Relaxed structures: CaB6

In CaB6, every Ca atom was replaced by Sr, La or Gd. Each began in the structure of CaB6, and the atoms and the lattice relaxed within its symmetry.

LaB6 (Pm-3m), held on the lattice of CaB6, relaxed in PBEsol (VASP):
{"group": "Pm-3m", "cell": {"a": 4.129}, "sites": [["B", "6f", 0.1995, 0.5, 0.5], ["La", "1a", 0, 0, 0]]}
